MgHg2Te3 (I-4m2)

MgHg2Te3 was derived from MgCd2Te3 (I-4m2; itself made from CdTe by substitution) by replacing Cd by Hg.

Method
PBEsol: plane-wave DFT (VASP), gave the structure
HSE06@PBE: hybrid DFT (GPAW), at the PBEsol geometry
PET-OMAD-S: machine-learned potential, relaxed for itself

Computing times, on virtual CPUs of a shared server
Method | k-points | One run
PBEsol (VASP) | 5×5×5 | not given
HSE06@PBE (GPAW) | 3×3×3 | 8.6 min on 2 CPUs
PET-OMAD-S | n/a | under 1 s on 1 CPU
One run is the wall time to compute the 6-atom cell from scratch, at fixed geometry with those k-points, plus any analysis of its bands, orbitals and charges, which differs between methods.

Spin-orbit coupling is left out of the properties listed below, though the crystal holds Hg and Te. The thermal expansion is from quasi-harmonic theory to first order, for the perfect crystal. Against 85 measured crystals, PBEsol's mean coefficient was typically 8% off in insulators and 12% in metals, mostly too low, and one time in ten a quarter off or more. The phonons were computed in supercells, with k-meshes of their own.

Properties
Property | Method and value
Band gap (eV) | PBEsol gives 0.12, HSE06@PBE gives 0.91
Formation energy (eV/atom) | PBEsol gives −0.357, PET-OMAD-S gives −0.356
Volume per atom (Å³) | PBEsol gives 34.19, PET-OMAD-S gives 34.17
Mean linear thermal expansion coefficient at 300 K (10⁻⁶/K) | PBEsol gives 4.55

The PBEsol gap is so narrow that the bands may be crossed or inverted.

Stability
At 0 K, PBEsol finds no imaginary vibration at the zone centre, though PET-OMAD-S finds a vibration that is very soft or unstable.

Structure
data_MgHg2Te3
_symmetry_space_group_name_H-M 'I-4m2'
_symmetry_Int_Tables_number 119
_cell_length_a 4.616
_cell_length_b 4.616
_cell_length_c 19.261
_cell_angle_alpha 90
_cell_angle_beta 90
_cell_angle_gamma 90
loop_
_atom_site_label
_atom_site_fract_x
_atom_site_fract_y
_atom_site_fract_z
Mg1 0 0 0
Hg1 0 0 0.334
Te1 0.5 0 0.25
Te2 0 0.5 0.0812